Relaxed structures: MgNi2Sb

Films of MgNi2Sb with (110) faces were cut to different thicknesses. Each has the bulk's composition, and bare surfaces. The in-plane lattice was held at the bulk's, and all atoms relaxed.

MgNi2Sb (Fm-3m), relaxed in r2SCAN:
{"group": "Fm-3m", "cell": {"a": 6.111}, "sites": [["Mg", "4a", 0, 0, 0], ["Ni", "8c", 0.25, 0.25, 0.25], ["Sb", "4b", 0, 0, 0.5]]}

MgNi2Sb (Fm-3m), relaxed in r2SCAN+rVV10:
{"group": "Fm-3m", "cell": {"a": 6.09}, "sites": [["Mg", "4a", 0, 0, 0], ["Ni", "8c", 0.25, 0.25, 0.25], ["Sb", "4b", 0, 0, 0.5]]}

The (110) surface of MgNi2Sb (Fm-3m), 4.3 Å film, relaxed in r2SCAN:
8
Lattice="4.3213 0 0 0 6.1113 0 0 0 15.1545" pbc="T T F"
Mg 2.161 3.056 6.162
Sb 2.161 0 6.401
Ni 0 1.361 6.832
Ni 0 4.75 6.832
Ni 2.161 1.695 8.322
Ni 2.161 4.417 8.322
Sb 0 3.056 8.754
Mg 0 0 8.992

The (110) surface of MgNi2Sb (Fm-3m), 4.3 Å film, relaxed in PBEsol:
8
Lattice="4.309 0 0 0 6.0938 0 0 0 15.1545" pbc="T T F"
Mg 2.154 3.047 6.152
Sb 2.154 0 6.418
Ni 0 1.352 6.83
Ni 0 4.741 6.83
Ni 2.154 1.695 8.324
Ni 2.154 4.399 8.324
Sb 0 3.047 8.737
Mg 0 0 9.003

The (110) surface of MgNi2Sb (Fm-3m), 4.3 Å film, relaxed in r2SCAN+rVV10:
8
Lattice="4.3062 0 0 0 6.0899 0 0 0 15.1545" pbc="T T F"
Mg 2.153 3.045 6.153
Sb 2.153 0 6.396
Ni 0 1.357 6.835
Ni 0 4.733 6.835
Ni 2.153 1.688 8.319
Ni 2.153 4.402 8.319
Sb 0 3.045 8.758
Mg 0 0 9.002

The (110) surface of MgNi2Sb (Fm-3m), 6.5 Å film, relaxed in r2SCAN:
12
Lattice="4.3213 0 0 0 6.1113 0 0 0 17.3089" pbc="T T F"
Mg 2.161 3.056 6.27
Sb 2.161 0 6.407
Ni 0 1.462 6.666
Ni 0 4.649 6.666
Mg 0 0 8.654
Ni 2.161 1.535 8.654
Sb 0 3.056 8.654
Ni 2.161 4.577 8.654
Ni 0 1.462 10.643
Ni 0 4.649 10.643
Sb 2.161 0 10.901
Mg 2.161 3.056 11.039

The (110) surface of MgNi2Sb (Fm-3m), 6.5 Å film, relaxed in PBEsol:
12
Lattice="4.309 0 0 0 6.0938 0 0 0 17.3089" pbc="T T F"
Mg 2.154 3.047 6.244
Sb 2.154 0 6.441
Ni 0 1.46 6.659
Ni 0 4.634 6.659
Mg 0 0 8.654
Ni 2.154 1.543 8.654
Sb 0 3.047 8.654
Ni 2.154 4.55 8.654
Ni 0 1.46 10.65
Ni 0 4.634 10.65
Sb 2.154 0 10.868
Mg 2.154 3.047 11.065

The (110) surface of MgNi2Sb (Fm-3m), 6.5 Å film, relaxed in r2SCAN+rVV10:
12
Lattice="4.3062 0 0 0 6.0899 0 0 0 17.3089" pbc="T T F"
Mg 2.153 3.045 6.255
Sb 2.153 0 6.416
Ni 0 1.46 6.67
Ni 0 4.63 6.67
Mg 0 0 8.654
Ni 2.153 1.533 8.654
Sb 0 3.045 8.654
Ni 2.153 4.557 8.654
Ni 0 1.46 10.639
Ni 0 4.63 10.639
Sb 2.153 0 10.893
Mg 2.153 3.045 11.054

The (110) surface of MgNi2Sb (Fm-3m), 8.6 Å film, relaxed in r2SCAN:
16
Lattice="4.3213 0 0 0 6.1113 0 0 0 19.4634" pbc="T T F"
Sb 2.161 0 6.248
Mg 2.161 3.056 6.337
Ni 0 1.332 6.784
Ni 0 4.779 6.784
Ni 2.161 1.399 8.487
Ni 2.161 4.712 8.487
Sb 0 3.056 8.604
Mg 0 0 8.89
Mg 2.161 3.056 10.573
Sb 2.161 0 10.859
Ni 0 1.657 10.976
Ni 0 4.455 10.976
Ni 2.161 1.723 12.68
Ni 2.161 4.388 12.68
Mg 0 0 13.127
Sb 0 3.056 13.216

The (110) surface of MgNi2Sb (Fm-3m), 8.6 Å film, relaxed in PBEsol:
16
Lattice="4.309 0 0 0 6.0938 0 0 0 19.4634" pbc="T T F"
Sb 2.154 0 6.279
Mg 2.154 3.047 6.312
Ni 0 1.339 6.778
Ni 0 4.755 6.778
Ni 2.154 1.419 8.485
Ni 2.154 4.675 8.485
Sb 0 3.047 8.613
Mg 0 0 8.88
Mg 2.154 3.047 10.583
Sb 2.154 0 10.851
Ni 0 1.628 10.979
Ni 0 4.466 10.979
Ni 2.154 1.708 12.685
Ni 2.154 4.386 12.685
Mg 0 0 13.151
Sb 0 3.047 13.184

The (110) surface of MgNi2Sb (Fm-3m), 8.6 Å film, relaxed in r2SCAN+rVV10:
16
Lattice="4.3062 0 0 0 6.0899 0 0 0 19.4634" pbc="T T F"
Sb 2.153 0 6.263
Mg 2.153 3.045 6.323
Ni 0 1.335 6.784
Ni 0 4.755 6.784
Ni 2.153 1.408 8.494
Ni 2.153 4.682 8.494
Sb 0 3.045 8.611
Mg 0 0 8.882
Mg 2.153 3.045 10.581
Sb 2.153 0 10.852
Ni 0 1.637 10.969
Ni 0 4.453 10.969
Ni 2.153 1.71 12.679
Ni 2.153 4.38 12.679
Mg 0 0 13.14
Sb 0 3.045 13.201

The (110) surface of MgNi2Sb (Fm-3m), 10.8 Å film, relaxed in r2SCAN:
20
Lattice="4.3213 0 0 0 6.1113 0 0 0 21.6179" pbc="T T F"
Mg 2.161 3.056 6.289
Sb 2.161 0 6.358
Ni 0 1.372 6.721
Ni 0 4.739 6.721
Ni 2.161 1.524 8.574
Sb 0 3.056 8.587
Ni 2.161 4.587 8.574
Mg 0 0 8.789
Sb 2.161 0 10.809
Ni 0 1.654 10.809
Mg 2.161 3.056 10.809
Ni 0 4.457 10.809
Mg 0 0 12.829
Ni 2.161 1.524 13.044
Sb 0 3.056 13.031
Ni 2.161 4.587 13.044
Ni 0 1.372 14.897
Ni 0 4.739 14.897
Sb 2.161 0 15.26
Mg 2.161 3.056 15.329

The (110) surface of MgNi2Sb (Fm-3m), 10.8 Å film, relaxed in PBEsol:
20
Lattice="4.309 0 0 0 6.0938 0 0 0 21.6179" pbc="T T F"
Mg 2.154 3.047 6.274
Sb 2.154 0 6.392
Ni 0 1.372 6.722
Ni 0 4.722 6.722
Ni 2.154 1.528 8.58
Sb 0 3.047 8.593
Ni 2.154 4.565 8.58
Mg 0 0 8.791
Sb 2.154 0 10.809
Ni 0 1.645 10.809
Mg 2.154 3.047 10.809
Ni 0 4.449 10.809
Mg 0 0 12.827
Ni 2.154 1.528 13.038
Sb 0 3.047 13.025
Ni 2.154 4.565 13.038
Ni 0 1.372 14.896
Ni 0 4.722 14.896
Sb 2.154 0 15.226
Mg 2.154 3.047 15.344

The (110) surface of MgNi2Sb (Fm-3m), 10.8 Å film, relaxed in r2SCAN+rVV10:
20
Lattice="4.3062 0 0 0 6.0899 0 0 0 21.6179" pbc="T T F"
Mg 2.153 3.045 6.284
Sb 2.153 0 6.373
Ni 0 1.373 6.729
Ni 0 4.717 6.729
Ni 2.153 1.521 8.586
Sb 0 3.045 8.597
Ni 2.153 4.569 8.586
Mg 0 0 8.79
Sb 2.153 0 10.809
Ni 0 1.64 10.809
Mg 2.153 3.045 10.809
Ni 0 4.45 10.809
Mg 0 0 12.828
Ni 2.153 1.521 13.032
Sb 0 3.045 13.02
Ni 2.153 4.569 13.032
Ni 0 1.373 14.889
Ni 0 4.717 14.889
Sb 2.153 0 15.245
Mg 2.153 3.045 15.333
